Relaxed structures: La2Co2Ge

In La2Co2Ge, every Ge atom was replaced by Sn or Pb. Each began in the structure of La2Co2Ge, and the atoms and the lattice relaxed within its symmetry.

La2Co2Sn (R-3m), relaxed in PBEsol:
{"group": "R-3m", "cell": {"a": 4.29, "c": 25.981}, "sites": [["Co", "6c", 0, 0, 0.3093], ["La", "6c", 0, 0, 0.4159], ["Sn", "3a", 0, 0, 0]]}

La2Co2Sn (R-3m), relaxed in r2SCAN+rVV10:
{"group": "R-3m", "cell": {"a": 4.304, "c": 26.15}, "sites": [["Co", "6c", 0, 0, 0.3103], ["La", "6c", 0, 0, 0.4167], ["Sn", "3a", 0, 0, 0]]}

La2Co2Sn (R-3m), relaxed in HSE06:
{"group": "R-3m", "cell": {"a": 4.345, "c": 26.637}, "sites": [["Co", "6c", 0, 0, 0.3108], ["La", "6c", 0, 0, 0.413], ["Sn", "3a", 0, 0, 0]]}

La2Co2Pb (R-3m), unstable to distortion according to a learned potential, relaxed in PBEsol:
{"group": "R-3m", "cell": {"a": 4.394, "c": 25.671}, "sites": [["Co", "6c", 0, 0, 0.3084], ["La", "6c", 0, 0, 0.4152], ["Pb", "3a", 0, 0, 0]]}

La2Co2Pb (R-3m), unstable to distortion according to a learned potential, relaxed in r2SCAN+rVV10:
{"group": "R-3m", "cell": {"a": 4.41, "c": 25.809}, "sites": [["Co", "6c", 0, 0, 0.3094], ["La", "6c", 0, 0, 0.4158], ["Pb", "3a", 0, 0, 0]]}

La2Co2Pb (R-3m), unstable to distortion according to a learned potential, relaxed in HSE06:
{"group": "R-3m", "cell": {"a": 4.436, "c": 26.412}, "sites": [["Co", "6c", 0, 0, 0.31], ["La", "6c", 0, 0, 0.4126], ["Pb", "3a", 0, 0, 0]]}

La2Co2Pb (R-3m), held on the lattice of La2Co2Ge, relaxed in r2SCAN:
{"group": "R-3m", "cell": {"a": 4.022, "c": 26.215}, "sites": [["Co", "6c", 0, 0, 0.2969], ["La", "6c", 0, 0, 0.4296], ["Pb", "3a", 0, 0, 0]]}

La2Co2Pb (R-3m), held on the lattice of La2Co2Ge, relaxed in PBEsol:
{"group": "R-3m", "cell": {"a": 3.991, "c": 25.763}, "sites": [["Co", "6c", 0, 0, 0.2943], ["La", "6c", 0, 0, 0.4311], ["Pb", "3a", 0, 0, 0]]}

La2Co2Pb (R-3m), held on the lattice of La2Co2Ge, relaxed in r2SCAN+rVV10:
{"group": "R-3m", "cell": {"a": 3.998, "c": 25.814}, "sites": [["Co", "6c", 0, 0, 0.2957], ["La", "6c", 0, 0, 0.4314], ["Pb", "3a", 0, 0, 0]]}

La2Co2Pb (R-3m), held on the lattice of La2Co2Ge, relaxed in HSE06:
{"group": "R-3m", "cell": {"a": 4.102, "c": 26.342}, "sites": [["Co", "6c", 0, 0, 0.3024], ["La", "6c", 0, 0, 0.4235], ["Pb", "3a", 0, 0, 0]]}
